Relaxed structures: LaMn2Si2

In LaMn2Si2, every Mn atom was replaced by Fe or Ni. Each began in the structure of LaMn2Si2, and the atoms and the lattice relaxed within its symmetry.

LaMn2Si2 (I4/mmm), spin-polarized, relaxed in r2SCAN (our DFT code) (doubtful):
{"group": "I4/mmm", "cell": {"a": 4.003, "c": 10.878}, "sites": [["La", "2a", 0, 0, 0], ["Mn", "4d", 0, 0.5, 0.25], ["Si", "4e", 0, 0, 0.3731]]}

LaMn2Si2 (I4/mmm), spin-polarized, relaxed in optB86b-vdW (VASP):
{"group": "I4/mmm", "cell": {"a": 3.995, "c": 10.533}, "sites": [["La", "2a", 0, 0, 0], ["Mn", "4d", 0, 0.5, 0.25], ["Si", "4e", 0, 0, 0.3711]]}

LaMn2Si2 (I4/mmm), spin-polarized, relaxed in TM (VASP):
{"group": "I4/mmm", "cell": {"a": 3.98, "c": 10.516}, "sites": [["La", "2a", 0, 0, 0], ["Mn", "4d", 0, 0.5, 0.25], ["Si", "4e", 0, 0, 0.3738]]}

LaMn2Si2 (I4/mmm), spin-polarized, relaxed in LAK (VASP) (doubtful):
{"group": "I4/mmm", "cell": {"a": 4.232, "c": 10.97}, "sites": [["La", "2a", 0, 0, 0], ["Mn", "4d", 0, 0.5, 0.25], ["Si", "4e", 0, 0, 0.3871]]}

LaMn2Si2 (I4/mmm), spin-polarized, relaxed in HSE06 (our DFT code) (doubtful):
{"group": "I4/mmm", "cell": {"a": 4.228, "c": 10.931}, "sites": [["La", "2a", 0, 0, 0], ["Mn", "4d", 0, 0.5, 0.25], ["Si", "4e", 0, 0, 0.388]]}

LaMn2Si2 (I4/mmm), spin-polarized, relaxed in vdW-DF-cx (SIESTA):
{"group": "I4/mmm", "cell": {"a": 3.987, "c": 10.511}, "sites": [["La", "2a", 0, 0, 0], ["Mn", "4d", 0, 0.5, 0.25], ["Si", "4e", 0, 0, 0.3723]]}

LaFe2Si2 (I4/mmm), relaxed in optB86b-vdW (VASP):
{"group": "I4/mmm", "cell": {"a": 4.043, "c": 9.826}, "sites": [["Fe", "4d", 0, 0.5, 0.25], ["La", "2a", 0, 0, 0], ["Si", "4e", 0, 0, 0.3561]]}

LaFe2Si2 (I4/mmm), relaxed in TM (VASP):
{"group": "I4/mmm", "cell": {"a": 4.025, "c": 9.732}, "sites": [["Fe", "4d", 0, 0.5, 0.25], ["La", "2a", 0, 0, 0], ["Si", "4e", 0, 0, 0.3571]]}

LaFe2Si2 (I4/mmm), relaxed in LAK (VASP):
{"group": "I4/mmm", "cell": {"a": 4.082, "c": 10.014}, "sites": [["Fe", "4d", 0, 0.5, 0.25], ["La", "2a", 0, 0, 0], ["Si", "4e", 0, 0, 0.3513]]}

LaFe2Si2 (I4/mmm), relaxed in HSE06 (our DFT code):
{"group": "I4/mmm", "cell": {"a": 4.047, "c": 9.819}, "sites": [["Fe", "4d", 0, 0.5, 0.25], ["La", "2a", 0, 0, 0], ["Si", "4e", 0, 0, 0.3449]]}

LaNi2Si2 (I4/mmm), relaxed in optB86b-vdW (VASP):
{"group": "I4/mmm", "cell": {"a": 4.11, "c": 9.59}, "sites": [["La", "2a", 0, 0, 0], ["Ni", "4d", 0, 0.5, 0.25], ["Si", "4e", 0, 0, 0.3673]]}

LaNi2Si2 (I4/mmm), relaxed in TM (VASP):
{"group": "I4/mmm", "cell": {"a": 4.078, "c": 9.545}, "sites": [["La", "2a", 0, 0, 0], ["Ni", "4d", 0, 0.5, 0.25], ["Si", "4e", 0, 0, 0.3678]]}

LaNi2Si2 (I4/mmm), relaxed in LAK (VASP):
{"group": "I4/mmm", "cell": {"a": 4.144, "c": 9.734}, "sites": [["La", "2a", 0, 0, 0], ["Ni", "4d", 0, 0.5, 0.25], ["Si", "4e", 0, 0, 0.3679]]}

LaNi2Si2 (I4/mmm), relaxed in HSE06 (our DFT code):
{"group": "I4/mmm", "cell": {"a": 4.125, "c": 9.501}, "sites": [["La", "2a", 0, 0, 0], ["Ni", "4d", 0, 0.5, 0.25], ["Si", "4e", 0, 0, 0.364]]}

LaNi2Si2 (I4/mmm), relaxed in vdW-DF-cx (SIESTA):
{"group": "I4/mmm", "cell": {"a": 4.078, "c": 9.652}, "sites": [["La", "2a", 0, 0, 0], ["Ni", "4d", 0, 0.5, 0.25], ["Si", "4e", 0, 0, 0.3672]]}
